Relaxed structures: SrCu4Sn2

In SrCu4Sn2, every Sr atom was replaced by La or Eu. Each began in the structure of SrCu4Sn2, and the atoms and the lattice relaxed within its symmetry.

SrCu4Sn2 (I4/mcm), relaxed in PBEsol (our DFT code):
{"group": "I4/mcm", "cell": {"a": 8.089, "c": 7.728}, "sites": [["Cu", "16l", 0.1343, 0.3657, 0.3387], ["Sn", "8h", 0.1623, 0.3377, 0], ["Sr", "4a", 0, 0, 0.25]]}

SrCu4Sn2 (I4/mcm), relaxed in vdW-DF3-opt1 (Quantum ESPRESSO):
{"group": "I4/mcm", "cell": {"a": 8.113, "c": 7.745}, "sites": [["Cu", "16l", 0.1341, 0.3659, 0.3389], ["Sn", "8h", 0.163, 0.337, 0], ["Sr", "4a", 0, 0, 0.25]]}

SrCu4Sn2 (I4/mcm), relaxed in HISS (our DFT code):
{"group": "I4/mcm", "cell": {"a": 8.209, "c": 7.792}, "sites": [["Cu", "16l", 0.1372, 0.3628, 0.3384], ["Sn", "8h", 0.1589, 0.3411, 0], ["Sr", "4a", 0, 0, 0.25]]}

LaCu4Sn2 (I4/mcm), relaxed in vdW-DF3-opt1 (Quantum ESPRESSO):
{"group": "I4/mcm", "cell": {"a": 8.101, "c": 7.653}, "sites": [["Cu", "16l", 0.1358, 0.3642, 0.3387], ["La", "4a", 0, 0, 0.25], ["Sn", "8h", 0.162, 0.338, 0]]}

LaCu4Sn2 (I4/mcm), relaxed in r2SCAN (our DFT code):
{"group": "I4/mcm", "cell": {"a": 8.15, "c": 7.678}, "sites": [["Cu", "16l", 0.1349, 0.3651, 0.3393], ["La", "4a", 0, 0, 0.25], ["Sn", "8h", 0.1622, 0.3378, 0]]}

LaCu4Sn2 (I4/mcm), relaxed in HSE06 (our DFT code):
{"group": "I4/mcm", "cell": {"a": 8.18, "c": 7.74}, "sites": [["Cu", "16l", 0.1362, 0.3638, 0.3388], ["La", "4a", 0, 0, 0.25], ["Sn", "8h", 0.1616, 0.3384, 0]]}

LaCu4Sn2 (I4/mcm), relaxed in HISS (our DFT code):
{"group": "I4/mcm", "cell": {"a": 8.163, "c": 7.718}, "sites": [["Cu", "16l", 0.1367, 0.3633, 0.3388], ["La", "4a", 0, 0, 0.25], ["Sn", "8h", 0.1607, 0.3393, 0]]}

EuCu4Sn2 (I4/mcm), spin-polarized, relaxed in PBEsol (our DFT code):
{"group": "I4/mcm", "cell": {"a": 7.983, "c": 7.727}, "sites": [["Cu", "16l", 0.1356, 0.3644, 0.3378], ["Eu", "4a", 0, 0, 0.25], ["Sn", "8h", 0.1626, 0.3374, 0]]}

EuCu4Sn2 (I4/mcm), spin-polarized, relaxed in r2SCAN (our DFT code):
{"group": "I4/mcm", "cell": {"a": 8.085, "c": 7.746}, "sites": [["Cu", "16l", 0.1341, 0.3659, 0.3388], ["Eu", "4a", 0, 0, 0.25], ["Sn", "8h", 0.1634, 0.3366, 0]]}

EuCu4Sn2 (I4/mcm), spin-polarized, relaxed in HISS (our DFT code):
{"group": "I4/mcm", "cell": {"a": 8.156, "c": 7.798}, "sites": [["Cu", "16l", 0.1373, 0.3627, 0.3382], ["Eu", "4a", 0, 0, 0.25], ["Sn", "8h", 0.1596, 0.3404, 0]]}

LaCu4Sn2 (I4/mcm), held on the lattice of SrCu4Sn2, relaxed in PBEsol (our DFT code):
{"group": "I4/mcm", "cell": {"a": 8.089, "c": 7.728}, "sites": [["Cu", "16l", 0.1357, 0.3643, 0.3387], ["La", "4a", 0, 0, 0.25], ["Sn", "8h", 0.1618, 0.3382, 0]]}

LaCu4Sn2 (I4/mcm), held on the lattice of SrCu4Sn2, relaxed in r2SCAN (our DFT code):
{"group": "I4/mcm", "cell": {"a": 8.183, "c": 7.739}, "sites": [["Cu", "16l", 0.1341, 0.3659, 0.3395], ["La", "4a", 0, 0, 0.25], ["Sn", "8h", 0.1629, 0.3371, 0]]}

LaCu4Sn2 (I4/mcm), held on the lattice of SrCu4Sn2, relaxed in HISS (our DFT code):
{"group": "I4/mcm", "cell": {"a": 8.207, "c": 7.794}, "sites": [["Cu", "16l", 0.1362, 0.3638, 0.339], ["La", "4a", 0, 0, 0.25], ["Sn", "8h", 0.1609, 0.3391, 0]]}
